Relaxed structures: CdMg2ZnO4

Shear strain was applied to CdMg2ZnO4 between [010] and [001]. The strain is the decrease of the right angle between them, in hundredths of a radian. Indices refer to the conventional cell of the ordered crystal (Pm). Only the atoms relaxed in the strained cells.

CdMg2ZnO4 (Pm), relaxed in PBEsol+D3 (SIESTA):
{"group": "Pm", "cell": {"a": 5.28, "b": 3.322, "c": 5.81, "beta": 90.47}, "sites": [["Cd", "1a", 0.0009, 0, 0.6602], ["Mg", "1b", 0.003, 0.5, 0.1718], ["Mg", "1b", 0.5003, 0.5, 0.8377], ["O", "1a", 0.1292, 0, 0.3106], ["O", "1a", 0.5844, 0, 0.6634], ["O", "1b", 0.1314, 0.5, 0.8615], ["O", "1b", 0.6256, 0.5, 0.1676], ["Zn", "1a", 0.5039, 0, 0.3272]]}

CdMg2ZnO4 (Pm), +1.12% shear strain between [010] and [001], relaxed in PBEsol (VASP):
8
Lattice="-0.0002 -0.0385 5.3196 3.3291 0.0186 0 0.0326 5.8165 0.0001" pbc="T T T"
Mg 1.669 1.004 0.016
O 3.328 1.812 0.688
O 1.689 5.019 0.709
Zn 3.334 1.904 2.676
Mg 1.69 4.865 2.654
O 0.029 3.846 3.105
O 1.674 0.954 3.337
Cd 0.032 3.803 5.318

CdMg2ZnO4 (Pm), +2.25% shear strain between [010] and [001], relaxed in PBEsol (VASP):
8
Lattice="-0.0004 -0.0385 5.3196 3.3291 0.0375 0 0.0654 5.8165 0.0001" pbc="T T T"
Mg 1.673 1.013 0.016
O 3.328 1.831 0.688
O 1.713 5.029 0.709
Zn 3.339 1.923 2.676
Mg 1.716 4.875 2.654
O 0.059 3.846 3.105
O 1.683 0.963 3.337
Cd 0.064 3.803 5.318

CdMg2ZnO4 (Pm), +3.38% shear strain between [010] and [001], relaxed in PBEsol (VASP):
8
Lattice="-0.0007 -0.0385 5.3196 3.3291 0.0563 0 0.0983 5.8165 0.0001" pbc="T T T"
Mg 1.679 1.022 0.016
O 3.328 1.85 0.688
O 1.738 5.038 0.709
Zn 3.344 1.942 2.676
Mg 1.741 4.884 2.655
O 0.088 3.845 3.106
O 1.693 0.972 3.337
Cd 0.096 3.803 5.319

CdMg2ZnO4 (Pm), +3.38% shear strain between [010] and [001], relaxed in PBEsol+D3 (SIESTA):
8
Lattice="-0.0006 -0.041 5.2838 3.3217 0.0562 0 0.0981 5.8076 -0.0027" pbc="T T T"
Mg 1.674 1.025 0.015
Cd 0.1 3.834 0.002
O 3.319 1.856 0.682
O 1.736 5.025 0.692
Mg 1.737 4.873 2.641
Zn 3.334 1.937 2.661
O 0.089 3.829 3.087
O 1.688 0.976 3.306
